Relaxed structures from a DFT study of Na on Al's site in AlAs (F-43m)

They can include metastable forms and reference structures, such as a clean host or a free molecule. Learned potentials proposed many of the starting structures, and made any amorphous part.

A periodic cell (Al26As27Na, charge -2), relaxed in r2SCAN with forces of up to 0.14 eV/Å left:
54
Lattice="-8.5181 0 8.5181 0 8.5181 8.5181 -8.5181 8.5181 0" pbc="T T T"
Na -8.515 8.497 0.018
As -7.105 7.104 4.236
As -9.948 9.945 4.241
As -4.258 4.274 4.257
Al -5.687 5.702 5.682
Al -8.523 8.524 5.661
Al -11.349 11.365 5.685
As -7.091 4.251 7.09
As -9.94 7.095 7.093
As -4.241 7.1 7.103
As -12.793 9.946 7.086
As -7.096 9.941 7.097
As -9.938 12.806 7.099
Al -8.518 5.663 8.518
Al -11.373 8.523 8.511
Al -5.661 8.522 8.524
Al -8.518 11.378 8.517
Al -14.21 11.348 8.558
Al -11.356 14.203 8.572
As -9.944 4.251 9.946
As -12.796 7.104 9.931
As -7.095 7.095 9.941
As -9.938 9.941 9.938
As -4.243 9.946 9.949
As -12.783 12.763 9.921
As -7.099 12.807 9.934
As -15.548 10.02 10.007
As -10.025 15.544 10.02
Al -14.21 8.572 11.342
Al -16.993 11.349 11.346
Al -5.688 11.366 11.348
Al -11.35 5.704 11.35
Al -8.513 8.522 11.374
Al -11.37 11.361 11.372
Al -14.19 14.175 11.364
Al -8.573 14.204 11.351
Al -11.36 16.988 11.359
As -9.931 7.102 12.798
As -12.772 9.912 12.781
As -7.087 9.944 12.792
As -15.632 12.767 12.775
As -9.918 12.761 12.784
As -12.778 15.615 12.779
Al -11.338 8.569 14.218
Al -8.559 11.342 14.213
Al -14.18 11.361 14.184
Al -16.981 14.207 14.204
Al -11.362 14.173 14.189
Al -14.198 16.988 14.197
As -15.539 15.552 15.539
As -9.998 10.009 15.557
As -12.768 12.764 15.635
Al -11.34 11.344 16.995
Al -14.2 14.207 16.979

A periodic cell (Al26As27Na), relaxed in r2SCAN with forces of up to 0.12 eV/Å left:
54
Lattice="-8.5181 0 8.5181 0 8.5181 8.5181 -8.5181 8.5181 0" pbc="T T T"
Al -5.708 2.99 2.811
Al -2.925 0.227 2.921
Al -8.569 5.686 2.979
As -4.259 4.351 4.259
As -7.112 7.149 4.285
As -9.937 10.034 4.32
Al -5.593 0.227 5.597
Al -2.809 2.992 5.71
Al -11.311 5.64 5.726
Al -5.705 5.716 5.704
Al -8.53 8.557 5.701
As -7.103 4.25 7.102
As -9.928 7.118 7.109
As -4.287 7.149 7.11
As -12.714 10.035 7.104
As -7.116 10.003 7.111
As -9.898 12.952 7.136
Al -14.059 5.686 8.47
Al -8.518 5.663 8.518
Al -11.332 8.557 8.51
Al -5.705 8.558 8.525
Al -8.519 11.446 8.518
Na -8.511 16.228 8.525
Al -2.976 5.691 8.569
Al -14.294 11.278 8.557
As -15.717 9.791 9.836
As -9.933 4.25 9.932
As -12.75 7.149 9.925
As -7.109 7.118 9.926
As -9.921 10.002 9.924
As -4.323 10.034 9.931
As -12.851 12.696 9.934
As -7.137 12.948 9.901
As -10.375 15.422 10.379
Al -5.725 5.642 11.311
Al -11.331 5.716 11.332
Al -14.234 8.583 11.32
Al -8.507 8.556 11.334
Al -16.998 11.276 11.258
Al -11.377 11.356 11.381
As -7.101 10.032 12.716
As -15.622 12.694 12.7
As -9.925 7.149 12.75
As -12.775 9.916 12.779
As -12.777 15.531 12.778
As -9.93 12.694 12.855
Al -8.464 5.69 14.058
Al -11.318 8.583 14.237
Al -14.175 11.357 14.176
Al -8.557 11.272 14.298
As -15.175 15.422 15.179
As -12.7 12.694 15.624
As -9.831 9.784 15.722
Al -11.255 11.272 16.997

A periodic cell (Al26As27Na, charge +2), relaxed in r2SCAN with forces of up to 0.18 eV/Å left:
54
Lattice="-8.5181 0 8.5181 0 8.5181 8.5181 -8.5181 8.5181 0" pbc="T T T"
Al -5.735 5.72 0.107
Al -5.884 8.487 2.696
Al -5.472 2.831 2.806
Al -11.288 8.536 2.933
Al -8.402 5.473 3.075
As -4.145 4.272 4.275
As -9.861 9.938 4.301
As -7.064 7.039 4.35
Al -8.088 2.873 5.672
Al -5.495 5.73 5.713
Al -0.034 5.703 5.676
Al -8.485 8.496 5.727
Al -14.127 8.576 5.734
Al -11.277 11.375 5.712
Al -5.768 11.377 5.662
Al -11.421 5.718 5.803
As -9.928 7.112 7.131
As -4.072 7.189 7.144
As -7.08 9.935 7.139
As -12.713 9.969 7.129
As -6.939 4.356 7.152
As -9.887 12.789 7.155
Na -0.923 8.436 8.259
Al -11.359 3.038 8.432
Al -8.467 5.729 8.518
Al -5.597 8.553 8.515
Al -11.352 8.515 8.552
Al -14.269 11.241 8.576
Al -8.494 11.346 8.564
Al -11.395 14.079 8.592
As -15.85 9.779 9.723
As -9.893 4.31 9.905
As -7.045 7.158 9.921
As -4.054 9.924 9.86
As -12.778 7.11 9.966
As -9.939 9.953 9.969
As -12.892 12.712 9.962
As -7.053 12.709 10.019
As -10.129 15.159 10.39
Al -8.511 2.794 11.271
Al -11.311 5.71 11.349
Al -8.477 8.55 11.34
Al -11.489 11.269 11.331
Al -5.723 5.691 11.362
As -13.024 9.913 12.655
As -6.926 9.916 12.692
As -15.672 12.782 12.733
As -9.907 7.157 12.754
As -12.776 15.582 12.789
As -10.156 12.515 13.042
Al -11.456 8.61 13.961
As -10.223 10.577 14.932
As -15.514 15.564 15.539
As -12.934 12.847 15.622

A periodic cell (Al26As27Na, charge +2, net moment 2 μB), relaxed in r2SCAN:
54
Lattice="-8.5181 0 8.5181 0 8.5181 8.5181 -8.5181 8.5181 0" pbc="T T T"
Al -5.804 5.743 0.096
Al -5.839 8.452 2.746
Al -5.47 2.814 2.804
Al -0.04 2.819 2.782
Al -11.316 8.51 2.939
Al -8.395 5.431 3.096
As -4.147 4.261 4.271
As -9.872 9.921 4.29
As -7.075 7.028 4.356
Al -8.052 2.857 5.674
Al -5.484 5.727 5.704
Al -0.033 5.715 5.682
Al -14.151 8.516 5.743
Al -8.501 8.487 5.729
Al -11.284 11.347 5.697
Al -5.784 11.372 5.656
Al -11.46 5.707 5.8
As -6.93 4.366 7.15
As -9.943 7.09 7.122
As -4.067 7.199 7.123
As -12.715 9.94 7.108
As -7.084 9.92 7.129
As -9.876 12.759 7.126
Na -0.853 8.575 8.314
Al -11.406 3.073 8.416
Al -8.472 5.723 8.515
Al -11.361 8.498 8.549
Al -5.596 8.545 8.504
Al -14.185 11.282 8.523
Al -11.339 14.099 8.53
Al -8.502 11.32 8.559
As -15.713 9.892 9.837
As -4.05 9.916 9.846
As -9.913 4.308 9.892
As -7.037 7.141 9.911
As -12.797 7.094 9.957
As -9.942 9.926 9.96
As -7.067 12.68 10.027
As -12.821 12.751 9.961
As -10.098 15.177 10.372
Al -11.322 5.704 11.34
Al -8.472 8.533 11.33
Al -11.474 11.246 11.323
Al -5.711 5.68 11.356
As -9.913 7.151 12.741
As -13.009 9.922 12.665
As -6.919 9.892 12.69
As -15.681 12.797 12.735
As -12.797 15.586 12.793
As -10.172 12.471 13.079
Al -11.429 8.62 13.954
As -10.227 10.623 14.915
As -12.994 12.868 15.63
As -15.64 15.649 15.624

A periodic cell (Al26As27Na, charge -1, net moment 1 μB), relaxed in r2SCAN with forces of up to 0.13 eV/Å left:
54
Lattice="-8.5181 0 8.5181 0 8.5181 8.5181 -8.5181 8.5181 0" pbc="T T T"
Al -5.685 2.888 2.833
Al -2.869 0.075 2.869
Al -8.536 5.657 2.915
As -4.26 4.305 4.257
As -7.101 7.131 4.258
As -9.932 9.988 4.264
Al -5.65 0.07 5.652
Al -2.834 2.89 5.683
Al -11.345 5.683 5.69
Al -5.693 5.708 5.689
Al -8.522 8.545 5.674
As -7.099 4.268 7.099
As -9.933 7.127 7.102
As -4.262 7.129 7.098
As -12.77 9.987 7.101
As -7.101 9.975 7.099
As -9.932 12.839 7.101
Al -14.123 5.662 8.498
Al -8.517 5.683 8.517
Al -2.915 5.66 8.533
Al -11.36 8.546 8.514
Al -5.677 8.545 8.52
Al -8.518 11.4 8.517
Na -8.522 16.601 8.536
Al -14.257 11.324 8.562
As -9.935 4.269 9.936
As -12.775 7.13 9.935
As -7.101 7.125 9.934
As -15.641 9.909 9.914
As -9.934 9.974 9.935
As -4.267 9.986 9.932
As -12.826 12.744 9.936
As -7.103 12.838 9.931
As -10.196 15.411 10.196
Al -11.344 5.709 11.344
Al -5.687 5.685 11.348
Al -14.219 8.593 11.332
Al -16.989 11.327 11.297
Al -8.513 8.544 11.36
Al -11.37 11.373 11.374
As -15.617 12.747 12.729
As -9.935 7.129 12.775
As -12.774 9.938 12.779
As -7.101 9.985 12.77
As -9.932 12.742 12.83
As -12.775 15.625 12.779
Al -8.496 5.664 14.124
Al -11.33 8.591 14.223
Al -14.178 11.375 14.182
Al -8.562 11.319 14.262
As -15.372 15.427 15.373
As -9.909 9.901 15.646
As -12.725 12.746 15.621
Al -11.293 11.322 16.992

A periodic cell (Al26As27Na, charge +1, net moment 1 μB), relaxed in r2SCAN with forces of up to 0.11 eV/Å left:
54
Lattice="-8.5181 0 8.5181 0 8.5181 8.5181 -8.5181 8.5181 0" pbc="T T T"
Al -5.773 5.731 0.075
Al -5.876 8.507 2.704
Al -5.473 2.812 2.809
Al -11.29 8.472 2.937
Al -8.392 5.493 3.037
As -4.152 4.266 4.277
As -7.059 7.043 4.346
As -9.875 9.926 4.29
Al -8.106 2.878 5.667
Al -5.497 5.729 5.716
Al -0.032 5.688 5.678
Al -14.159 8.53 5.747
Al -8.492 8.495 5.721
Al -11.289 11.345 5.709
Al -5.76 11.377 5.656
Al -11.434 5.714 5.786
As -9.933 7.103 7.126
As -4.065 7.181 7.148
As -7.072 9.926 7.133
As -12.741 9.959 7.128
As -9.898 12.768 7.144
As -6.941 4.354 7.153
Na -0.847 8.493 8.257
Al -11.376 3.04 8.433
Al -8.472 5.721 8.522
Al -11.366 8.509 8.543
Al -5.59 8.546 8.519
Al -14.253 11.254 8.585
Al -8.493 11.336 8.556
Al -11.351 14.09 8.601
As -15.827 9.833 9.763
As -9.904 4.306 9.912
As -7.04 7.145 9.926
As -4.044 9.909 9.872
As -12.803 7.11 9.955
As -9.94 9.94 9.958
As -12.864 12.732 9.951
As -7.046 12.691 10.019
As -10.042 15.208 10.333
Al -8.508 2.798 11.291
Al -11.328 5.712 11.339
Al -8.477 8.543 11.342
Al -11.471 11.276 11.323
Al -5.705 5.679 11.372
As -13 9.921 12.657
As -6.934 9.912 12.704
As -15.676 12.791 12.741
As -9.916 7.15 12.752
As -12.804 15.601 12.811
As -10.133 12.525 13.031
Al -11.441 8.612 13.974
As -10.233 10.582 14.947
As -12.947 12.856 15.63
As -15.614 15.606 15.582

A periodic cell (Al26As27Na, charge +1, net moment 1 μB), relaxed in r2SCAN with forces of up to 0.12 eV/Å left:
54
Lattice="-8.5181 0 8.5181 0 8.5181 8.5181 -8.5181 8.5181 0" pbc="T T T"
Al -5.693 2.902 2.83
Al -2.902 0.136 2.881
Al -8.512 5.645 2.929
As -4.255 4.293 4.25
As -7.104 7.125 4.27
As -9.938 9.976 4.288
Al -5.632 0.137 5.616
Al -2.835 2.9 5.685
Al -11.333 5.665 5.703
Al -5.686 5.691 5.676
Al -8.523 8.532 5.689
As -7.112 4.276 7.085
As -9.932 7.107 7.099
As -4.279 7.129 7.085
As -12.743 9.973 7.103
As -7.103 9.962 7.098
As -9.921 12.831 7.113
Al -5.715 2.837 8.486
Al -14.107 5.648 8.524
Al -8.524 5.676 8.518
Al -2.924 5.666 8.49
Al -11.34 8.527 8.514
Al -5.69 8.531 8.515
Al -8.521 11.379 8.514
Na -8.443 16.597 8.586
As -9.954 4.267 9.927
As -12.767 7.128 9.932
As -7.107 7.11 9.921
As -9.937 9.963 9.933
As -4.298 9.988 9.921
As -12.815 12.737 9.945
As -7.12 12.832 9.913
As -15.549 10.004 10
As -10.271 15.368 10.266
Al -8.543 2.833 11.32
Al -11.351 5.699 11.346
Al -5.713 5.676 11.322
Al -8.518 8.525 11.339
Al -14.191 8.543 11.365
Al -11.367 11.345 11.372
As -7.117 9.98 12.738
As -15.606 12.735 12.737
As -9.947 7.133 12.762
As -12.76 9.914 12.79
As -9.944 12.725 12.824
As -12.78 15.568 12.772
Al -8.54 5.663 14.107
Al -11.316 8.57 14.24
Al -14.182 11.341 14.184
Al -8.54 11.314 14.255
As -15.283 15.367 15.276
As -12.731 12.723 15.607
As -9.894 9.9 15.652
Al -11.296 11.309 17.01

A periodic cell (Al26As27Na), relaxed in r2SCAN with forces of up to 0.20 eV/Å left:
54
Lattice="-8.5181 0 8.5181 0 8.5181 8.5181 -8.5181 8.5181 0" pbc="T T T"
Al -5.72 2.984 2.815
Al -2.92 0.256 2.906
Al -8.578 5.681 2.99
As -4.269 4.357 4.256
As -7.115 7.154 4.282
As -9.935 10.049 4.314
Al -5.596 0.199 5.591
Al -2.826 2.986 5.709
Al -11.316 5.625 5.721
Al -5.726 5.707 5.706
Al -8.539 8.557 5.697
As -7.117 4.236 7.106
As -9.94 7.116 7.104
As -4.298 7.148 7.097
As -12.732 10.027 7.101
As -7.122 10.002 7.109
As -9.916 12.947 7.136
Al -14.08 5.697 8.472
Al -8.527 5.661 8.515
Al -11.348 8.553 8.51
Al -5.709 8.553 8.522
Al -8.535 11.438 8.518
Al -2.993 5.691 8.563
Al -14.302 11.273 8.561
Na -8.492 16.226 8.609
As -9.94 4.245 9.928
As -7.114 7.115 9.926
As -12.768 7.154 9.934
As -15.706 9.817 9.873
As -9.935 9.994 9.929
As -4.33 10.047 9.919
As -12.852 12.69 9.928
As -7.154 12.946 9.902
As -10.413 15.407 10.404
Al -5.726 5.635 11.309
Al -11.337 5.715 11.323
Al -8.518 8.548 11.339
Al -14.237 8.594 11.329
Al -16.99 11.298 11.269
Al -11.393 11.342 11.389
As -7.107 10.022 12.722
As -15.63 12.717 12.723
As -12.747 15.531 12.745
As -9.949 7.153 12.756
As -12.781 9.901 12.793
As -9.929 12.678 12.854
Al -8.481 5.707 14.074
Al -14.18 11.354 14.174
Al -11.318 8.59 14.252
Al -8.569 11.249 14.309
As -15.217 15.447 15.208
As -12.722 12.705 15.63
As -9.837 9.774 15.737
Al -11.26 11.275 16.983

A periodic cell (Al26As27Na, charge -2), relaxed in r2SCAN with forces of up to 0.13 eV/Å left:
54
Lattice="-8.5181 0 8.5181 0 8.5181 8.5181 -8.5181 8.5181 0" pbc="T T T"
Na -8.461 8.449 0.143
As -7.135 7.111 4.242
As -9.977 9.944 4.242
As -4.294 4.274 4.254
Al -2.867 2.842 5.676
Al -5.721 5.698 5.68
Al -8.56 8.519 5.664
Al -5.687 11.358 5.68
As -7.119 4.255 7.1
As -9.974 7.095 7.1
As -4.283 7.1 7.104
As -12.818 9.948 7.089
As -7.132 9.936 7.094
As -9.973 12.794 7.096
Al -8.545 5.666 8.522
Al -11.401 8.525 8.515
Al -5.701 8.517 8.524
Al -8.552 11.37 8.514
Al -14.226 11.356 8.561
Al -11.391 14.197 8.562
As -9.966 4.257 9.949
As -12.813 7.104 9.935
As -7.123 7.092 9.948
As -9.968 9.943 9.941
As -4.285 9.942 9.948
As -12.801 12.77 9.931
As -7.137 12.798 9.933
As -10.085 15.511 10.049
As -15.521 10.066 10.068
Al -5.722 11.364 11.348
Al -11.376 5.699 11.357
Al -8.542 8.52 11.375
Al -14.21 8.569 11.367
Al -17.022 11.362 11.363
Al -11.399 11.353 11.381
Al -14.219 14.17 11.371
Al -8.603 14.191 11.368
Al -11.399 16.988 11.363
As -9.954 7.101 12.798
As -12.778 9.913 12.817
As -7.119 9.944 12.79
As -9.952 12.749 12.802
As -15.654 12.772 12.795
As -12.809 15.612 12.786
Al -11.338 8.564 14.25
Al -8.585 11.327 14.232
Al -17.011 14.206 14.216
Al -11.392 14.17 14.195
Al -14.227 16.99 14.2
As -15.553 15.542 15.537
As -9.968 9.966 15.617
As -12.783 12.756 15.643
Al -11.353 11.326 17.003
Al -14.222 14.196 16.987

A periodic cell (Al63As64Na, charge -2), relaxed in r2SCAN:
128
Lattice="-11.3574 0 11.3574 0 11.3574 11.3574 -11.3574 11.3574 0" pbc="T T T"
As -9.94 9.939 4.242
As -12.783 12.781 4.243
As -4.259 4.263 4.258
As -7.101 7.105 4.256
Al -5.679 5.685 5.678
Al -8.53 8.532 5.669
Al -11.361 11.358 5.653
Al -14.188 14.19 5.671
As -7.098 4.263 7.098
As -9.937 7.096 7.091
As -4.257 7.104 7.099
As -12.776 9.941 7.094
As -7.094 9.938 7.092
As -15.622 12.781 7.092
As -9.943 12.774 7.094
As -12.779 15.625 7.093
Al -8.527 5.675 8.526
Al -11.361 8.512 8.512
Al -5.671 8.531 8.528
Al -14.202 11.355 8.511
Al -8.512 11.36 8.512
Al -17.042 14.19 8.526
Al -11.356 14.203 8.511
Al -14.186 17.047 8.528
As -9.933 4.248 9.934
As -12.773 7.093 9.941
As -7.093 7.096 9.936
As -15.62 9.941 9.938
As -9.936 9.936 9.936
As -4.244 9.937 9.939
As -18.47 12.781 9.931
As -12.778 12.779 9.935
As -7.094 12.773 9.943
As -15.621 15.625 9.935
As -9.941 15.62 9.941
As -12.778 18.475 9.937
Al -11.356 5.652 11.358
Al -14.201 8.512 11.353
Al -8.512 8.512 11.361
Al -17.061 11.358 11.353
Al -11.357 11.357 11.357
Al -5.653 11.357 11.361
Al -19.873 14.198 11.402
Al -14.203 14.203 11.358
Al -8.512 14.202 11.355
Al -17.039 17.033 11.371
Al -11.358 17.061 11.357
Al -14.204 19.869 11.409
Na -11.363 22.693 11.368
As -12.78 4.247 12.781
As -15.622 7.097 12.778
As -9.94 7.094 12.774
As -18.471 9.939 12.774
As -12.778 9.936 12.778
As -7.094 9.94 12.776
As -15.619 12.773 12.771
As -9.936 12.779 12.779
As -4.245 12.781 12.783
As -18.438 15.633 12.775
As -12.773 15.62 12.773
As -7.094 15.625 12.779
As -15.64 18.431 12.777
As -9.938 18.475 12.776
As -21.199 12.88 12.872
As -12.889 21.189 12.887
Al -14.187 5.675 14.188
Al -17.045 8.532 14.185
Al -11.353 8.512 14.202
Al -19.876 11.406 14.194
Al -14.201 11.36 14.202
Al -8.512 11.354 14.203
Al -22.669 14.199 14.198
Al -17.043 14.195 14.198
Al -11.359 14.202 14.203
Al -5.672 14.19 14.188
Al -19.873 17.025 14.199
Al -14.2 17.038 14.201
Al -8.529 17.048 14.185
Al -17.032 19.867 14.201
Al -11.409 19.869 14.202
Al -14.206 22.665 14.206
As -12.777 7.096 15.622
As -15.621 9.939 15.621
As -9.938 9.94 15.621
As -18.437 12.774 15.634
As -12.771 12.773 15.62
As -7.093 12.78 15.621
As -21.297 15.633 15.635
As -15.614 15.609 15.616
As -9.935 15.625 15.62
As -12.777 18.431 15.64
As -18.456 18.451 15.616
As -15.64 21.293 15.64
Al -14.185 8.531 17.044
Al -17.035 11.373 17.037
Al -19.873 14.195 17.029
Al -14.197 14.194 17.046
Al -8.526 14.19 17.042
Al -22.7 17.034 17.035
Al -17.035 17.028 17.037
Al -11.371 17.032 17.039
Al -19.871 19.868 17.041
Al -14.2 19.867 17.032
Al -17.037 22.701 17.037
Al -11.353 11.357 17.062
As -15.632 12.773 18.44
As -12.773 15.631 18.44
As -21.295 18.433 18.434
As -18.434 21.294 18.434
As -12.775 9.937 18.471
As -9.931 12.78 18.47
As -18.456 15.609 18.458
As -15.614 18.45 18.458
Al -14.193 11.404 19.879
Al -17.027 14.194 19.875
Al -11.4 14.196 19.876
Al -19.87 17.038 19.872
Al -14.197 17.024 19.875
Al -22.662 19.871 19.871
Al -17.04 19.868 19.872
Al -19.868 22.665 19.869
As -12.87 12.876 21.202
As -21.192 21.197 21.191
As -15.633 15.632 21.299
As -18.432 18.432 21.295
Al -14.196 14.197 22.671
Al -17.033 17.033 22.701
Al -19.87 19.872 22.662

A periodic cell (Al63As64Na, charge -1, net moment 1 μB), relaxed in r2SCAN:
128
Lattice="-11.3574 0 11.3574 0 11.3574 11.3574 -11.3574 11.3574 0" pbc="T T T"
Al -2.861 0.018 2.862
Al -11.358 8.47 2.892
As -4.258 4.256 4.258
As -7.098 7.096 4.259
As -9.932 9.939 4.254
As -12.767 12.783 4.255
Al -5.678 0.001 5.68
Al -5.679 5.674 5.679
Al -8.525 8.516 5.677
Al -11.361 11.348 5.671
Al -5.677 11.348 5.68
Al -14.192 14.188 5.674
Al -8.514 14.186 5.671
Al -11.359 17.01 5.659
As -7.099 4.255 7.1
As -9.935 7.091 7.103
As -4.259 7.096 7.099
As -12.776 9.932 7.101
As -7.101 9.928 7.102
As -15.616 12.776 7.1
As -9.939 12.769 7.096
As -12.781 15.61 7.099
Al -8.499 0.013 8.5
Al -8.53 5.661 8.53
Al -11.359 8.505 8.522
Al -5.677 8.516 8.525
Al -14.198 11.35 8.518
Al -8.518 11.352 8.519
Al -17.042 14.187 8.524
Al -11.356 14.19 8.515
Al -5.668 14.185 8.517
Al -14.196 17.033 8.519
Al -8.512 17.024 8.515
As -9.938 4.235 9.94
As -12.775 7.085 9.941
As -7.102 7.091 9.936
As -15.614 9.932 9.939
As -9.939 9.931 9.94
As -4.254 9.938 9.932
As -18.461 12.781 9.948
As -12.777 12.774 9.938
As -7.095 12.769 9.94
As -15.616 15.609 9.934
As -9.939 15.612 9.939
As -12.776 18.455 9.937
Al -11.356 5.65 11.359
Al -19.826 8.474 11.352
Al -14.194 8.506 11.357
Al -8.52 8.505 11.36
Al -2.89 8.471 11.358
Al -17.045 11.348 11.355
Al -5.669 11.347 11.362
Al -11.357 11.351 11.358
Al -19.902 14.171 11.408
Al -14.201 14.19 11.36
Al -8.514 14.19 11.357
Al -17.057 17.008 11.355
Al -11.357 17.036 11.358
Al -5.657 17.008 11.36
Na -11.363 22.451 11.366
As -12.775 4.235 12.778
As -15.613 7.092 12.78
As -9.939 7.086 12.777
As -18.462 9.939 12.783
As -12.775 9.931 12.777
As -7.1 9.931 12.777
As -21.26 12.796 12.815
As -15.619 12.769 12.776
As -9.937 12.774 12.778
As -4.255 12.782 12.768
As -18.455 15.608 12.775
As -12.776 15.611 12.777
As -7.099 15.609 12.782
As -15.655 18.408 12.781
As -9.936 18.455 12.777
As -12.99 21.068 12.991
Al -14.185 5.662 14.186
Al -17.039 8.517 14.19
Al -11.355 8.505 14.196
Al -19.884 11.409 14.188
Al -14.196 11.352 14.198
Al -8.516 11.35 14.199
Al -22.663 14.173 14.172
Al -17.044 14.186 14.201
Al -11.358 14.189 14.202
Al -5.673 14.188 14.193
Al -19.875 17.019 14.197
Al -14.201 17.023 14.203
Al -8.518 17.033 14.197
Al -17.042 19.863 14.196
As -12.779 7.091 15.613
As -15.613 9.927 15.614
As -9.938 9.931 15.615
As -18.438 12.762 15.635
As -12.775 12.769 15.62
As -7.099 12.775 15.617
As -21.297 15.609 15.618
As -15.616 15.601 15.619
As -9.933 15.609 15.617
As -18.456 18.443 15.617
As -15.632 21.283 15.633
As -12.779 18.407 15.658
Al -14.189 8.517 17.039
Al -11.353 11.347 17.047
Al -14.198 14.185 17.047
Al -8.522 14.187 17.043
Al -17.035 17.022 17.038
Al -19.877 19.862 17.031
Al -14.194 19.862 17.044
Al -11.355 17.007 17.059
As -15.631 12.761 18.442
As -21.292 18.408 18.417
As -18.439 21.283 18.441
As -12.782 9.938 18.462
As -9.946 12.781 18.461
As -18.454 15.601 18.457
As -12.773 15.606 18.458
As -15.614 18.442 18.459
Al -11.351 8.474 19.826
Al -14.185 11.407 19.887
Al -11.405 14.17 19.904
Al -14.194 17.017 19.878
Al -17.029 19.862 19.879
As -21.095 21.079 21.095
As -12.812 12.794 21.261
As -15.615 15.607 21.3
As -18.415 18.408 21.294
Al -14.168 14.171 22.666

A periodic cell (Al63As64Na, charge +1, net moment 1 μB), relaxed in r2SCAN:
128
Lattice="-11.3574 0 11.3574 0 11.3574 11.3574 -11.3574 11.3574 0" pbc="T T T"
Al -2.918 2.891 0.029
Al -2.861 5.673 2.842
Al -5.692 8.501 2.837
Al -0.043 2.868 2.888
Al -8.488 11.317 2.887
As -4.27 4.25 4.262
As -7.107 7.084 4.259
As -9.95 9.918 4.273
As -12.796 12.766 4.274
Al -5.685 0.012 5.672
Al -2.857 2.833 5.688
Al -5.688 5.668 5.68
Al -0.037 5.671 5.682
Al -8.522 8.498 5.683
Al -2.864 8.502 5.664
Al -11.369 11.343 5.686
Al -5.699 11.328 5.669
Al -8.538 14.181 5.684
As -7.111 4.248 7.097
As -9.95 7.088 7.101
As -4.269 7.085 7.097
As -12.792 9.929 7.101
As -7.11 9.922 7.099
As -15.629 12.768 7.103
As -9.951 12.763 7.102
As -12.792 15.602 7.104
Al -2.92 11.31 8.439
Al -5.689 2.833 8.514
Al -8.52 5.675 8.511
Al -2.857 5.66 8.516
Al -11.368 8.512 8.516
Al -5.688 8.503 8.511
Al -0.034 8.476 8.485
Al -14.209 11.347 8.52
Al -8.527 11.343 8.516
Al -11.37 14.182 8.52
Al -5.708 14.185 8.508
Al -8.538 17.018 8.515
As -9.956 4.264 9.93
As -12.798 7.097 9.928
As -7.108 7.094 9.933
As -15.636 9.93 9.93
As -9.95 9.93 9.934
As -4.273 9.924 9.937
As -18.47 12.769 9.928
As -12.791 12.765 9.936
As -7.11 12.767 9.933
As -15.63 15.604 9.936
As -9.948 15.602 9.935
As -12.79 18.433 9.931
Na -11.363 0.231 11.26
Al -8.494 2.872 11.33
Al -11.379 5.684 11.346
Al -5.677 5.682 11.338
Al -8.529 8.513 11.349
Al -2.847 8.499 11.344
Al -5.693 11.349 11.35
Al -14.216 8.514 11.35
Al -17.055 11.345 11.351
Al -11.368 11.35 11.353
Al -14.21 14.183 11.353
Al -8.525 14.187 11.355
Al -11.366 17.019 11.354
Al -5.704 17.035 11.372
Al -8.513 19.834 11.368
As -12.791 4.262 12.772
As -15.628 7.091 12.772
As -9.957 7.098 12.764
As -18.466 9.922 12.771
As -12.795 9.933 12.765
As -7.111 9.932 12.769
As -15.638 12.768 12.766
As -9.945 12.768 12.769
As -4.275 12.762 12.777
As -18.45 15.641 12.78
As -12.789 15.602 12.77
As -7.109 15.603 12.781
As -15.632 18.444 12.779
As -9.949 18.432 12.78
As -12.856 21.197 12.86
As -21.096 12.97 12.997
Al -8.54 5.687 14.186
Al -11.379 8.514 14.184
Al -5.692 8.516 14.185
Al -14.217 11.348 14.183
Al -8.528 11.352 14.188
Al -2.85 11.354 14.204
Al -17.049 14.187 14.185
Al -11.365 14.187 14.185
Al -5.687 14.191 14.198
Al -14.202 17.024 14.183
Al -8.524 17.021 14.199
Al -11.36 19.848 14.208
As -12.793 7.093 15.607
As -15.632 9.928 15.604
As -9.955 9.934 15.599
As -18.445 12.78 15.636
As -12.794 12.772 15.598
As -7.108 12.771 15.608
As -21.297 15.636 15.635
As -15.636 15.618 15.601
As -9.948 15.603 15.612
As -12.8 18.436 15.624
As -18.472 18.457 15.606
As -15.636 21.28 15.622
Al -8.541 8.516 17.017
Al -11.377 11.351 17.012
Al -14.215 14.19 17.005
Al -8.521 14.191 17.025
Al -17.057 17.031 17.022
Al -11.35 17.04 17.016
Al -14.205 19.871 17.037
As -12.791 9.923 18.43
As -15.663 12.788 18.409
As -9.952 12.769 18.433
As -18.472 15.613 18.444
As -12.812 15.644 18.41
As -21.3 18.432 18.431
As -15.64 18.453 18.44
As -18.459 21.281 18.43
Al -8.517 11.363 19.846
Al -11.341 14.251 19.799
Al -14.216 17.048 19.862
Al -17.05 19.871 19.869
As -13.07 13.032 21.009
As -21.191 21.148 21.165
As -15.663 15.643 21.266
As -18.456 18.432 21.279
